Relaxed structures from a DFT study of I on P's site in InP (F-43m)

They can include metastable forms and reference structures, such as a clean host or a free molecule. Learned potentials proposed many of the starting structures, and made any amorphous part.

A periodic cell (IIn27P26, charge +2), relaxed in r2SCAN+rVV10:
54
Lattice="-8.8286 0 8.8286 0 8.8286 8.8286 -8.8286 8.8286 0" pbc="T T T"
In -5.88 2.945 2.943
In -2.939 5.881 2.95
In -0.253 3.216 3.196
In -5.62 8.577 3.208
P -4.409 4.403 4.414
P -7.385 7.324 4.444
P -10.318 10.269 4.436
In -11.77 5.904 5.882
In -5.872 5.881 5.886
In -0.005 5.882 5.888
In -8.813 8.846 5.917
In -2.939 8.81 5.886
In -11.767 11.774 5.887
In -5.89 11.767 5.928
P -7.402 4.44 7.325
P -13.218 10.267 7.334
P -10.303 7.366 7.352
P -4.415 7.351 7.362
P -7.35 10.297 7.373
P -10.294 13.232 7.361
In -5.631 3.215 8.57
In -0.259 8.585 8.563
In -8.823 5.934 8.83
In -2.94 5.882 8.819
In -11.739 8.846 8.842
In -5.881 8.827 8.829
In -8.827 11.771 8.83
In -2.985 11.77 8.829
In -5.898 14.684 8.841
P -10.327 4.44 10.252
P -13.212 7.324 10.27
P -7.354 7.366 10.3
I -16.176 10.267 10.305
P -10.284 10.298 10.306
P -4.423 10.3 10.296
P -7.355 13.226 10.302
P -13.211 13.267 10.342
P -10.322 16.155 10.328
In -5.889 5.93 11.765
In -8.827 8.827 11.772
In -2.971 8.845 11.755
In -11.73 11.767 11.765
In -8.814 14.688 11.757
P -10.291 7.35 13.24
P -7.357 10.3 13.227
P -10.303 13.258 13.243
P -13.237 16.194 13.243
P -13.206 10.338 13.279
P -16.139 13.268 13.274
In -5.896 8.845 14.679
In -8.823 11.771 14.665
P -10.331 10.344 16.148
P -13.237 13.259 16.179
P -16.15 16.155 16.159

A periodic cell (IIn27P26), relaxed in r2SCAN+rVV10:
54
Lattice="-8.8286 0 8.8286 0 8.8286 8.8286 -8.8286 8.8286 0" pbc="T T T"
In -5.881 2.989 2.941
In -2.972 0.028 2.963
In -0.195 3.144 3.098
In -5.691 8.674 3.137
P -4.401 4.444 4.421
P -7.382 7.343 4.429
P -10.32 10.308 4.445
In -5.863 0.026 5.854
In -2.915 2.997 5.909
In -5.868 5.922 5.9
In -8.815 8.856 5.902
In -5.847 11.74 5.91
In -2.826 8.753 5.995
P -7.396 4.459 7.314
P -10.309 7.375 7.347
P -13.208 10.307 7.331
P -4.445 7.345 7.412
P -7.35 10.311 7.373
P -10.282 13.273 7.373
In -0.779 7.99 8.053
In -5.728 3.145 8.623
In -8.828 5.93 8.827
In -5.888 8.845 8.847
In -11.754 8.857 8.84
In -8.833 11.794 8.821
In -11.802 14.696 8.897
I -16.346 10.115 10.131
P -10.337 4.457 10.261
P -13.225 7.344 10.274
P -7.346 7.362 10.304
P -10.282 10.312 10.304
P -4.419 10.328 10.311
P -7.357 13.268 10.295
P -13.263 13.188 10.367
P -10.376 16.163 10.413
In -11.752 5.925 11.785
In -5.879 5.91 11.777
In -8.803 8.848 11.762
In -11.748 11.737 11.807
In -8.853 14.713 11.76
P -10.238 7.349 13.204
P -7.34 10.328 13.233
P -16.115 13.192 13.227
P -10.303 13.245 13.241
P -13.235 16.2 13.248
P -13.156 10.26 13.331
In -8.845 11.782 14.69
In -17.591 14.701 14.684
In -11.774 14.72 14.706
P -16.075 16.167 16.111
P -10.257 10.41 16.223
P -13.237 13.248 16.181
In -11.788 11.783 17.636
In -14.722 14.716 17.627

A periodic cell (IIn27P26, atomic moments summing to 1.1 μB), relaxed in r2SCAN+rVV10:
54
Lattice="-8.8286 0 8.8286 0 8.8286 8.8286 -8.8286 8.8286 0" pbc="T T T"
In -5.894 2.972 2.934
In -0.153 3.106 3.107
In -5.298 8.23 3.525
P -4.428 4.442 4.396
P -10.341 10.302 4.422
P -7.447 7.313 4.482
In -2.965 2.974 5.859
In -5.912 5.877 5.907
In -8.86 8.858 5.894
In -5.896 11.789 5.896
P -10.319 7.371 7.336
P -13.233 10.303 7.311
P -7.379 10.322 7.347
P -10.32 13.266 7.333
P -7.403 4.412 7.359
P -4.438 7.374 7.359
In -0.18 8.634 8.645
In -5.717 3.112 8.665
In -8.845 5.926 8.811
In -2.959 5.909 8.81
In -11.762 8.859 8.794
In -5.903 8.858 8.816
In -8.847 11.812 8.806
In -2.974 11.781 8.818
P -13.17 7.311 10.206
P -10.291 4.409 10.253
P -7.374 7.381 10.281
P -10.307 10.322 10.275
P -4.435 10.32 10.29
P -13.232 13.283 10.318
P -7.368 13.259 10.287
P -10.344 16.169 10.325
I -15.999 10.07 10.472
In -11.746 5.874 11.739
In -5.9 5.935 11.755
In -8.84 8.857 11.752
In -2.974 8.854 11.759
In -11.757 11.793 11.754
In -8.839 14.713 11.765
P -10.296 7.371 13.217
P -7.367 10.319 13.22
P -10.313 13.253 13.236
P -13.253 16.201 13.23
P -13.19 10.381 13.289
P -16.162 13.279 13.252
In -8.841 5.906 14.693
In -11.76 8.836 14.723
In -5.897 8.853 14.68
In -8.84 11.783 14.68
In -11.788 14.732 14.697
P -16.158 16.166 16.139
P -10.303 10.335 16.179
P -13.245 13.249 16.172
In -14.717 14.71 17.643

A periodic cell (IIn27P26, charge -2), relaxed in r2SCAN+rVV10:
54
Lattice="-8.8286 0 8.8286 0 8.8286 8.8286 -8.8286 8.8286 0" pbc="T T T"
In -0.46 0.658 0.646
In -8.74 11.293 2.861
In -6.542 9.496 3.424
P -4.384 4.42 4.368
P -7.458 7.331 4.444
P -10.358 10.188 4.463
In -2.828 2.998 5.766
In -5.861 5.939 5.782
In -8.928 8.745 5.981
P -13.038 10.263 7.164
P -7.352 4.455 7.264
P -4.402 7.344 7.333
P -7.362 10.284 7.315
P -10.26 13.252 7.323
P -10.336 7.244 7.438
In -5.453 3.294 8.392
In -11.766 3.015 8.807
In -2.858 5.937 8.793
In -14.73 6.019 8.847
In -5.865 8.856 8.798
In -8.819 11.767 8.807
In -8.814 5.815 8.887
In -11.827 8.737 8.896
I -15.228 9.694 9.382
P -7.331 7.355 10.272
P -10.285 10.264 10.27
P -4.382 10.285 10.297
P -7.354 13.234 10.288
P -13.157 13.288 10.293
P -10.178 4.281 10.371
P -10.349 16.161 10.386
P -13.279 7.377 10.464
In -11.718 5.846 11.642
In -5.949 5.822 11.761
In -8.836 8.799 11.777
In -11.767 11.706 11.754
In -5.874 11.769 11.754
In -8.851 14.664 11.774
In -11.878 17.575 11.862
P -16.256 13.125 13.135
P -10.271 7.274 13.217
P -7.327 10.263 13.227
P -10.303 13.185 13.242
P -13.201 10.314 13.312
P -13.328 16.079 13.284
In -11.722 8.769 14.659
In -8.817 11.708 14.701
In -14.695 11.852 14.713
In -17.526 14.691 14.68
In -11.781 14.658 14.719
In -14.777 17.58 14.778
P -10.365 10.308 16.14
P -13.289 13.29 16.236
P -16.343 16.229 16.242

A periodic cell (IIn27P26, charge -1, atomic moments summing to 0.5 μB), relaxed in r2SCAN+rVV10:
54
Lattice="-8.8286 0 8.8286 0 8.8286 8.8286 -8.8286 8.8286 0" pbc="T T T"
In -5.879 2.948 2.938
In -8.68 11.355 2.918
In -6.606 9.494 3.497
P -4.379 4.421 4.371
P -10.358 10.218 4.45
P -7.487 7.33 4.459
In -2.843 2.996 5.784
In -5.845 5.959 5.77
In -14.747 8.811 5.942
In -8.96 8.758 5.988
P -7.357 4.474 7.232
P -13.048 10.282 7.207
P -4.413 7.365 7.336
P -7.381 10.296 7.314
P -10.288 13.264 7.354
P -10.343 7.254 7.453
In -5.485 3.319 8.393
In -11.734 2.957 8.847
In -2.911 5.934 8.816
In -5.897 8.859 8.794
In -0.236 8.865 8.844
In -8.825 11.775 8.81
In -8.801 5.812 8.873
In -14.664 5.988 8.931
In -11.813 8.742 8.92
I -15.193 9.726 9.521
P -7.35 7.363 10.276
P -10.292 10.29 10.284
P -4.413 10.289 10.293
P -7.359 13.238 10.299
P -13.212 13.305 10.311
P -10.115 4.217 10.355
P -10.363 16.169 10.383
P -13.221 7.359 10.504
In -11.661 5.79 11.658
In -11.798 11.729 11.741
In -5.962 5.87 11.794
In -8.841 8.816 11.772
In -3.044 8.804 11.842
In -8.858 14.665 11.767
P -10.283 7.306 13.221
P -7.335 10.271 13.232
P -16.247 13.192 13.208
P -10.337 13.208 13.23
P -13.258 10.358 13.296
P -13.308 16.123 13.29
In -11.788 8.792 14.624
In -8.824 11.743 14.661
In -17.61 14.706 14.697
In -11.791 14.677 14.737
In -14.702 11.887 14.759
P -10.368 10.317 16.09
P -16.266 16.173 16.232
P -13.248 13.279 16.28

A periodic cell (IIn27P26, charge +1, atomic moments summing to 0.5 μB), relaxed in r2SCAN+rVV10:
54
Lattice="-8.8286 0 8.8286 0 8.8286 8.8286 -8.8286 8.8286 0" pbc="T T T"
In -5.877 2.967 2.947
In -2.971 0.018 2.956
In -0.213 3.159 3.127
In -5.684 8.638 3.142
P -4.403 4.428 4.421
P -7.383 7.334 4.435
P -10.318 10.29 4.441
In -2.926 2.974 5.898
In -11.77 5.894 5.882
In -5.867 5.907 5.895
In -2.92 8.807 5.904
In -8.813 8.853 5.908
In -5.875 11.759 5.918
P -7.399 4.449 7.319
P -10.305 7.372 7.349
P -13.213 10.287 7.331
P -4.415 7.351 7.384
P -7.347 10.303 7.376
P -10.287 13.253 7.368
In -0.574 8.23 8.256
In -5.701 3.157 8.606
In -8.826 5.932 8.826
In -5.877 8.835 8.839
In -11.748 8.852 8.839
In -8.827 11.783 8.828
In -2.974 11.772 8.826
In -5.89 14.695 8.822
In -11.788 14.693 8.858
I -16.311 10.15 10.168
P -10.331 4.448 10.256
P -13.219 7.334 10.271
P -7.349 7.364 10.301
P -10.28 10.301 10.305
P -4.418 10.311 10.311
P -13.25 13.22 10.345
P -7.352 13.245 10.302
P -10.368 16.139 10.387
In -11.758 5.907 11.785
In -5.885 5.916 11.77
In -8.814 8.835 11.773
In -11.74 11.758 11.776
In -8.831 14.695 11.763
P -10.27 7.352 13.236
P -7.343 10.31 13.233
P -16.135 13.223 13.239
P -10.303 13.244 13.243
P -13.235 16.189 13.247
P -13.21 10.313 13.273
In -5.873 8.844 14.681
In -8.828 11.772 14.677
In -17.628 14.697 14.697
P -16.099 16.14 16.118
P -10.328 10.377 16.154
P -13.235 13.247 16.181

A periodic cell (IIn27P26, charge +1, atomic moments summing to 0.5 μB), relaxed in r2SCAN+rVV10:
54
Lattice="-8.8286 0 8.8286 0 8.8286 8.8286 -8.8286 8.8286 0" pbc="T T T"
In -2.957 5.887 2.937
In -5.898 2.959 2.958
In -0.215 3.17 3.165
In -5.361 8.267 3.509
P -4.431 4.425 4.424
P -10.337 10.293 4.445
P -7.47 7.319 4.493
In -2.971 2.964 5.892
In -11.79 5.896 5.898
In -5.917 5.902 5.883
In -0.025 5.898 5.895
In -8.862 8.846 5.932
In -2.978 8.817 5.885
In -5.904 11.776 5.929
P -13.245 10.289 7.348
P -7.417 4.424 7.357
P -4.439 7.348 7.376
P -10.331 7.368 7.367
P -7.379 10.305 7.38
P -10.321 13.248 7.371
In -5.699 3.173 8.638
In -0.224 8.643 8.638
In -8.848 5.928 8.838
In -2.964 5.9 8.841
In -11.765 8.848 8.834
In -5.905 8.835 8.835
In -8.845 11.785 8.842
In -2.995 11.771 8.837
In -5.9 14.7 8.848
P -13.199 7.318 10.227
P -10.317 4.413 10.264
P -7.38 7.376 10.31
P -10.307 10.306 10.308
P -4.448 10.306 10.308
P -7.372 13.242 10.314
P -13.237 13.268 10.348
P -10.333 16.17 10.344
I -16.056 10.15 10.456
In -5.911 5.933 11.776
In -8.855 8.835 11.784
In -2.987 8.856 11.773
In -11.758 11.775 11.782
In -8.841 14.694 11.789
P -10.315 7.348 13.25
P -7.381 10.309 13.237
P -13.216 10.385 13.298
P -10.323 13.248 13.255
P -16.167 13.271 13.281
P -13.258 16.199 13.261
In -5.921 8.855 14.7
In -8.849 11.771 14.695
P -10.341 10.329 16.176
P -13.262 13.251 16.196
P -16.18 16.169 16.184

A periodic cell (IIn64P63, charge +2), relaxed in r2SCAN+rVV10:
128
Lattice="-11.7714 0 11.7714 0 11.7714 11.7714 -11.7714 11.7714 0" pbc="T T T"
In -5.9 2.952 2.949
In -8.822 5.873 2.949
In -2.977 5.919 2.949
In -5.853 8.794 2.953
In -0.268 3.221 3.209
In -8.558 11.508 3.215
P -4.414 4.412 4.413
P -7.356 7.352 4.415
P -13.278 13.213 4.45
P -10.33 10.26 4.456
In -8.822 2.952 5.869
In -2.975 2.95 5.918
In -5.883 5.885 5.888
In -0.007 5.919 5.92
In -14.716 8.835 5.885
In -8.819 8.794 5.919
In -2.945 8.823 5.888
In -11.761 11.785 5.93
In -5.852 11.76 5.92
In -8.835 14.71 5.935
P -7.358 4.412 7.356
P -10.32 7.357 7.356
P -4.414 7.352 7.358
P -13.246 10.301 7.358
P -7.356 10.297 7.36
P -16.186 13.224 7.357
P -10.298 13.244 7.386
P -13.242 16.183 7.359
In -5.853 2.95 8.796
In -14.719 5.896 8.823
In -8.822 5.919 8.794
In -2.945 5.885 8.827
In -17.658 8.835 8.827
In -11.772 8.84 8.831
In -5.884 8.823 8.827
In -0.01 8.795 8.796
In -14.708 11.773 8.836
In -8.82 11.764 8.843
In -2.978 11.761 8.793
In -11.778 14.723 8.845
In -5.893 14.717 8.833
In -8.828 17.654 8.838
P -10.34 4.455 10.259
P -13.251 7.367 10.292
P -7.358 7.355 10.301
P -16.186 10.301 10.297
P -10.302 10.301 10.301
P -4.416 10.297 10.299
P -19.094 13.213 10.263
P -13.241 13.24 10.303
P -7.358 13.246 10.3
P -16.185 16.183 10.302
P -10.296 16.184 10.303
P -13.243 19.124 10.3
In -8.565 3.219 11.503
In -0.273 11.51 11.497
In -11.767 5.941 11.775
In -5.853 5.919 11.764
In -14.712 8.84 11.77
In -8.821 8.844 11.763
In -2.976 8.794 11.762
In -17.615 11.784 11.782
In -11.768 11.775 11.775
In -5.9 11.765 11.762
In -14.7 14.722 11.766
In -8.832 14.711 11.775
In -2.993 14.712 11.773
In -11.779 17.644 11.765
In -5.896 17.655 11.77
In -8.839 20.56 11.781
P -13.283 4.455 13.203
P -16.187 7.357 13.223
P -10.301 7.386 13.242
P -19.088 10.26 13.214
P -13.243 10.302 13.241
P -7.358 10.302 13.244
I -22.071 13.228 13.245
P -16.16 13.244 13.246
P -10.3 13.242 13.243
P -4.441 13.245 13.239
P -13.241 16.184 13.247
P -7.359 16.185 13.239
P -10.3 19.103 13.243
P -19.091 16.225 13.28
P -16.185 19.128 13.262
P -13.283 22.033 13.271
In -8.836 5.939 14.707
In -11.781 8.844 14.722
In -5.89 8.839 14.714
In -14.702 11.764 14.723
In -8.832 11.775 14.711
In -2.987 11.785 14.702
In -17.61 14.71 14.709
In -11.769 14.711 14.711
In -14.706 17.654 14.715
In -11.762 20.561 14.704
P -13.242 7.354 16.185
P -16.183 10.296 16.187
P -10.299 10.301 16.184
P -13.243 13.246 16.185
P -7.359 13.241 16.183
P -19.086 13.278 16.23
P -22.034 16.226 16.225
P -16.183 16.195 16.192
P -10.304 16.185 16.183
P -19.124 19.137 16.191
P -13.247 19.132 16.188
P -16.187 22.073 16.187
In -11.781 11.764 17.642
In -5.893 11.774 17.649
In -14.71 14.717 17.649
In -11.773 17.656 17.646
In -8.829 8.839 17.652
In -17.656 17.666 17.659
P -13.244 10.297 19.126
P -10.304 13.245 19.099
P -16.187 13.262 19.128
P -19.123 16.195 19.133
P -13.252 16.197 19.121
P -22.052 19.128 19.13
P -16.188 19.138 19.127
P -19.127 22.073 19.126
In -11.768 14.712 20.547
In -8.84 11.785 20.554
P -13.287 13.281 22.026
P -22.042 22.033 22.031
P -16.192 16.196 22.062
P -19.126 19.132 22.068

A periodic cell (IIn64P63, charge +1, atomic moments summing to 0.5 μB), relaxed in r2SCAN+rVV10:
128
Lattice="-11.7714 0 11.7714 0 11.7714 11.7714 -11.7714 11.7714 0" pbc="T T T"
In -5.892 2.951 2.949
In -8.824 5.883 2.95
In -2.97 5.918 2.954
In -5.857 8.805 2.956
In -0.232 3.166 3.164
In -8.607 11.542 3.167
P -4.416 4.42 4.418
P -7.356 7.359 4.419
P -10.327 10.265 4.457
P -13.281 13.221 4.455
In -8.825 2.951 5.881
In -2.969 2.958 5.917
In -5.881 5.895 5.894
In -8.819 8.805 5.917
In -2.934 8.828 5.894
In -11.766 11.781 5.922
In -5.866 11.754 5.908
In -8.832 14.702 5.925
In -11.775 17.666 5.903
P -7.356 4.42 7.358
P -10.322 7.359 7.357
P -4.408 7.359 7.366
P -13.249 10.3 7.36
P -7.355 10.294 7.367
P -16.187 13.228 7.358
P -10.297 13.24 7.384
P -13.24 16.185 7.366
In -5.857 2.958 8.805
In -8.82 5.918 8.804
In -11.774 8.84 8.836
In -5.879 8.828 8.841
In -14.709 11.775 8.838
In -8.816 11.764 8.847
In -2.958 11.769 8.815
In -11.772 14.721 8.845
In -5.887 14.707 8.834
In -8.823 17.645 8.833
In -14.706 17.661 8.841
P -10.327 4.455 10.264
P -13.249 7.361 10.296
P -7.357 7.355 10.307
P -16.187 10.3 10.296
P -10.3 10.301 10.308
P -4.415 10.296 10.309
P -19.091 13.22 10.263
P -13.238 13.242 10.308
P -7.355 13.245 10.31
P -16.181 16.184 10.306
P -10.294 16.184 10.308
P -13.238 19.127 10.309
In -0.567 11.198 11.208
In -8.611 3.165 11.541
In -11.768 5.923 11.777
In -14.71 8.839 11.771
In -8.819 8.839 11.772
In -17.625 11.781 11.779
In -11.765 11.775 11.781
In -5.891 11.762 11.77
In -14.701 14.721 11.773
In -8.826 14.714 11.779
In -2.98 14.718 11.774
In -11.776 17.648 11.769
In -5.894 17.648 11.767
In -17.643 17.667 11.771
In -14.741 20.57 11.789
In -8.822 20.561 11.774
P -13.281 4.456 13.219
P -16.188 7.359 13.225
P -10.3 7.376 13.246
P -19.089 10.265 13.218
P -13.239 10.301 13.246
I -22.158 13.152 13.159
P -16.163 13.239 13.249
P -10.296 13.245 13.249
P -4.43 13.246 13.246
P -7.358 16.188 13.248
P -10.299 19.115 13.246
P -7.357 10.302 13.252
P -19.107 16.202 13.277
P -13.238 16.184 13.251
P -16.201 19.107 13.265
P -13.296 22.017 13.328
In -8.835 5.918 14.711
In -11.774 8.84 14.726
In -5.892 8.829 14.719
In -14.699 11.765 14.729
In -8.827 11.776 14.718
In -2.982 11.775 14.721
In -17.622 14.702 14.714
In -11.766 14.714 14.719
In -14.712 17.645 14.723
In -11.771 20.561 14.723
P -13.238 7.354 16.189
P -16.179 10.294 16.19
P -10.293 10.301 16.188
P -13.236 13.245 16.19
P -7.357 13.249 16.188
P -19.101 13.265 16.217
P -22.039 16.202 16.211
P -16.186 16.181 16.195
P -10.298 16.188 16.187
P -19.125 19.124 16.192
P -13.251 19.117 16.198
P -16.197 22.067 16.196
In -5.895 11.769 17.65
In -8.827 8.827 17.654
In -11.776 11.761 17.653
In -14.712 14.707 17.658
In -11.778 17.648 17.652
In -17.654 17.654 17.663
In -14.718 20.599 17.657
P -13.236 10.296 19.13
P -16.196 13.246 19.122
P -10.3 13.245 19.114
P -19.121 16.181 19.132
P -13.25 16.191 19.12
P -22.053 19.107 19.117
P -16.186 19.129 19.132
P -19.122 22.067 19.119
In -8.825 11.774 20.563
In -11.772 14.717 20.564
In -14.717 17.653 20.6
In -23.529 20.57 20.578
In -17.661 20.599 20.599
P -13.291 13.32 22.026
P -21.989 22.017 22.022
P -16.196 16.192 22.067
P -19.119 19.117 22.067

A periodic cell (IIn27P26, charge +2), relaxed in HSE06:
54
Lattice="-8.8286 0 8.8286 0 8.8286 8.8286 -8.8286 8.8286 0" pbc="T T T"
In -5.876 2.95 2.948
In -2.939 5.882 2.943
In -0.242 3.201 3.185
In -5.634 8.59 3.192
P -4.406 4.413 4.42
P -7.388 7.329 4.439
P -10.315 10.264 4.435
In -11.771 5.901 5.883
In -5.882 5.882 5.885
In -8.81 8.847 5.922
In -2.939 8.823 5.886
In -11.767 11.769 5.885
In -5.893 11.764 5.931
In -8.825 14.71 5.886
P -7.403 4.436 7.331
P -13.219 10.265 7.336
P -4.405 7.344 7.354
P -10.303 7.366 7.351
P -7.351 10.299 7.381
P -10.3 13.24 7.354
In -5.642 3.2 8.582
In -0.247 8.594 8.577
In -8.82 5.938 8.832
In -11.735 8.847 8.843
In -5.876 8.821 8.821
In -8.832 11.778 8.824
In -2.987 11.767 8.834
In -11.767 14.711 8.829
In -5.9 14.683 8.843
P -10.32 4.436 10.25
P -13.215 7.329 10.267
P -7.355 7.375 10.299
I -16.179 10.266 10.305
P -10.276 10.297 10.303
P -4.433 10.299 10.295
P -7.352 13.218 10.3
P -13.216 13.263 10.345
P -10.319 16.16 10.333
In -5.891 5.934 11.763
In -8.833 8.821 11.777
In -2.975 8.848 11.754
In -11.726 11.765 11.761
In -8.81 14.683 11.753
P -10.3 7.344 13.248
P -7.357 10.299 13.22
P -10.302 13.257 13.242
P -13.236 16.194 13.244
P -13.212 10.342 13.272
P -16.136 13.263 13.267
In -5.898 8.847 14.676
In -8.819 11.767 14.663
P -10.324 10.346 16.156
P -13.24 13.256 16.182
P -16.149 16.16 16.162

A periodic cell (IIn27P26, charge +1, net moment 1 μB), relaxed in HSE06:
54
Lattice="-8.8286 0 8.8286 0 8.8286 8.8286 -8.8286 8.8286 0" pbc="T T T"
In -5.876 2.966 2.948
In -0.203 3.154 3.126
In -5.692 8.644 3.134
P -4.402 4.428 4.423
P -7.384 7.338 4.433
P -10.315 10.285 4.437
In -11.771 5.89 5.882
In -5.876 5.902 5.894
In -2.916 8.815 5.907
In -8.812 8.853 5.912
In -11.757 11.793 5.896
In -5.879 11.759 5.917
P -7.4 4.441 7.325
P -10.305 7.369 7.348
P -13.217 10.284 7.335
P -4.412 7.349 7.372
P -7.347 10.302 7.379
P -10.293 13.252 7.363
In -0.565 8.242 8.264
In -5.701 3.152 8.617
In -8.823 5.933 8.83
In -5.874 8.831 8.834
In -11.743 8.852 8.839
In -8.83 11.784 8.824
In -2.977 11.771 8.828
In -5.892 14.692 8.825
In -11.778 14.704 8.853
I -16.305 10.161 10.176
P -10.324 4.442 10.255
P -13.222 7.338 10.27
P -7.35 7.371 10.303
P -10.277 10.302 10.304
P -4.424 10.309 10.31
P -13.242 13.229 10.344
P -7.353 13.237 10.3
P -10.362 16.143 10.389
In -11.759 5.902 11.776
In -5.886 5.917 11.767
In -8.821 8.832 11.777
In -2.975 8.845 11.781
In -11.74 11.756 11.773
In -8.827 14.691 11.761
P -10.28 7.349 13.239
P -7.344 10.307 13.228
P -16.137 13.232 13.244
P -10.302 13.245 13.241
P -13.235 16.187 13.247
P -13.214 10.313 13.27
In -5.874 8.843 14.678
In -8.828 11.769 14.674
In -17.632 14.706 14.707
P -16.096 16.145 16.123
P -10.323 10.38 16.159
P -13.239 13.246 16.182

A periodic cell (IIn27P26), relaxed in HSE06:
54
Lattice="-8.8286 0 8.8286 0 8.8286 8.8286 -8.8286 8.8286 0" pbc="T T T"
In -5.878 2.986 2.945
In -2.977 0.022 2.958
In -0.18 3.137 3.098
In -5.696 8.683 3.131
P -4.399 4.447 4.426
P -7.383 7.349 4.42
P -10.314 10.299 4.433
In -5.867 0.02 5.849
In -5.883 5.918 5.9
In -8.811 8.86 5.905
In -5.851 11.739 5.907
In -11.75 11.804 5.901
In -2.819 8.761 6.002
P -7.397 4.446 7.324
P -10.306 7.376 7.348
P -13.22 10.3 7.335
P -4.439 7.338 7.398
P -7.349 10.313 7.38
P -10.296 13.265 7.36
In -0.757 8.022 8.073
In -5.729 3.137 8.64
In -8.823 5.932 8.83
In -5.881 8.839 8.839
In -11.751 8.86 8.842
In -8.838 11.799 8.817
In -11.781 14.713 8.886
I -16.346 10.114 10.134
P -10.325 4.445 10.259
P -13.233 7.35 10.273
P -7.347 7.371 10.305
P -10.276 10.313 10.305
P -4.422 10.327 10.308
P -7.356 13.257 10.295
P -13.25 13.205 10.358
P -10.366 16.171 10.416
In -11.754 5.917 11.769
In -5.882 5.909 11.773
In -8.811 8.842 11.77
In -11.75 11.737 11.802
In -8.851 14.711 11.755
P -10.254 7.34 13.208
P -7.343 10.327 13.23
P -16.124 13.209 13.239
P -10.301 13.246 13.236
P -13.235 16.193 13.248
P -13.158 10.259 13.327
In -8.846 11.78 14.69
In -17.603 14.716 14.704
In -11.773 14.715 14.707
P -16.07 16.172 16.119
P -10.257 10.418 16.226
P -13.243 13.248 16.183
In -11.79 11.782 17.636
In -14.726 14.713 17.631

A periodic cell (IIn27P26, charge -2), relaxed in HSE06:
54
Lattice="-8.8286 0 8.8286 0 8.8286 8.8286 -8.8286 8.8286 0" pbc="T T T"
In -0.469 0.672 0.663
In -8.757 11.298 2.868
In -6.562 9.516 3.428
P -4.376 4.427 4.359
P -7.44 7.333 4.438
P -10.366 10.192 4.47
In -2.848 2.991 5.786
In -5.855 5.932 5.786
In -8.915 8.749 5.968
P -13.058 10.252 7.183
P -7.348 4.454 7.271
P -4.398 7.35 7.331
P -7.362 10.287 7.32
P -10.249 13.257 7.314
P -10.326 7.255 7.426
In -5.48 3.259 8.42
In -11.762 3.012 8.812
In -2.859 5.929 8.788
In -14.715 6.027 8.831
In -5.869 8.85 8.802
In -8.819 11.773 8.813
In -8.82 5.817 8.886
In -11.827 8.725 8.897
I -15.237 9.644 9.387
P -7.336 7.352 10.277
P -10.287 10.262 10.268
P -4.385 10.287 10.297
P -13.163 13.285 10.291
P -7.342 13.25 10.278
P -10.179 4.282 10.37
P -10.341 16.159 10.37
P -13.284 7.374 10.452
In -11.715 5.858 11.633
In -5.947 5.822 11.768
In -8.836 8.802 11.779
In -11.764 11.713 11.755
In -5.878 11.774 11.753
In -8.842 14.673 11.769
In -11.867 17.577 11.849
P -16.259 13.123 13.132
P -10.271 7.274 13.217
P -7.323 10.262 13.231
P -10.299 13.194 13.241
P -13.207 10.314 13.302
P -13.316 16.088 13.276
In -11.721 8.78 14.657
In -8.816 11.712 14.701
In -14.702 11.848 14.707
In -17.516 14.701 14.674
In -11.784 14.658 14.725
In -14.781 17.564 14.78
P -10.356 10.307 16.146
P -13.288 13.276 16.233
P -16.338 16.224 16.248

A periodic cell (IIn27P26, charge -1, net moment 1 μB), relaxed in HSE06:
54
Lattice="-8.8286 0 8.8286 0 8.8286 8.8286 -8.8286 8.8286 0" pbc="T T T"
In -5.878 2.955 2.932
In -8.676 11.364 2.938
In -6.621 9.513 3.496
P -4.372 4.435 4.357
P -7.476 7.334 4.442
P -10.358 10.224 4.453
In -2.864 2.99 5.79
In -5.849 5.956 5.77
In -14.75 8.811 5.947
In -8.943 8.764 5.977
P -7.359 4.473 7.239
P -13.059 10.272 7.228
P -4.409 7.366 7.332
P -7.384 10.304 7.325
P -10.282 13.262 7.341
P -10.328 7.265 7.441
In -5.504 3.293 8.411
In -2.909 5.923 8.812
In -5.901 8.852 8.797
In -0.226 8.87 8.849
In -8.831 11.779 8.824
In -11.73 2.959 8.855
In -8.808 5.812 8.876
In -14.642 6 8.929
In -11.823 8.718 8.922
I -15.18 9.695 9.525
P -7.354 7.357 10.283
P -10.305 10.276 10.277
P -4.416 10.289 10.29
P -13.215 13.302 10.309
P -7.344 13.253 10.286
P -10.105 4.209 10.364
P -10.361 16.164 10.374
P -13.235 7.368 10.514
In -11.667 5.798 11.631
In -11.793 11.73 11.742
In -5.96 5.869 11.8
In -8.848 8.813 11.769
In -3.033 8.808 11.832
In -8.856 14.663 11.763
P -10.295 7.296 13.208
P -7.331 10.268 13.223
P -16.25 13.198 13.217
P -10.34 13.215 13.238
P -13.263 10.354 13.286
P -13.301 16.133 13.287
In -11.783 8.798 14.617
In -8.822 11.74 14.659
In -17.606 14.725 14.699
In -11.797 14.681 14.747
In -14.706 11.879 14.754
P -10.367 10.319 16.096
P -16.257 16.179 16.249
P -13.254 13.264 16.276
